Crystal record: HgBiOSe (C2)

This crystal was built from HgBiOS (C2) by replacing S by Se.

How was it computed?
Structure relaxed by r2SCAN in our DFT code. Also run on that structure: the hybrid HSE06 (our DFT code). Relaxed separately: PBEsol (our DFT code).

Computing times, on virtual CPUs of a shared AMD EPYC server
Method | k-points | One run
r2SCAN (our DFT code) | 6×6×2 | 63 s on 1 CPU
PBEsol (our DFT code) | 6×6×2 | 41 s on 1 CPU
r2SCAN (our DFT code, second run) | 6×6×2 | 96 s on 1 CPU
TASK (VASP) | 6×6×2 | not given
B1WC (VASP) | 4×4×1 | not given
HSE06 (our DFT code) | 4×4×1 | 51 s on 1 CPU
One run is the wall time to compute the 8-atom cell from scratch, at fixed geometry with those k-points, plus any analysis of its bands, orbitals and charges, which differs between methods.

Spin-orbit coupling is left out of the properties listed below, though the crystal holds Bi and Hg.

What does the calculation predict?
Band gap (eV): r2SCAN gives 1.31, HSE06 gives 1.75, PBEsol gives 0.76
Formation energy (eV/atom): r2SCAN gives −0.700, PBEsol gives −0.658
Volume per atom (Å³): r2SCAN gives 22.65, PBEsol gives 21.83
Bulk modulus (GPa): PBEsol gives 35
Harmonic-mean electron mass (m_e): r2SCAN gives 0.319, PBEsol gives 0.276

In r2SCAN the gap is indirect; the valence edge is mainly Se p; the conduction edge is mainly Hg s, Se p and Bi p.

What is known of its stability?
At 0 K, r2SCAN finds a vibration that is very soft or unstable. The machine-learned potential MACE-MPA-0 relaxes the crystal into a higher symmetry, or very nearly so.

Where are the atoms?
The crystal is monoclinic (C2). Its primitive cell in JSON:
{"lattice_angstrom": [[2.7962, -2.7946, -0.0355], [2.7962, 2.7946, -0.0355], [-2.2156, 0.0, 11.6225]], "species": ["O", "O", "Se", "Se", "Hg", "Hg", "Bi", "Bi"], "fractional": [[0.7204, 0.2796, 0.0], [0.2163, 0.7837, 0.0], [0.6095, 0.7022, 0.7462], [0.2978, 0.3905, 0.2538], [0.9824, 0.2432, 0.4133], [0.7568, 0.0176, 0.5867], [0.1707, 0.2063, 0.8922], [0.7937, 0.8293, 0.1078]]}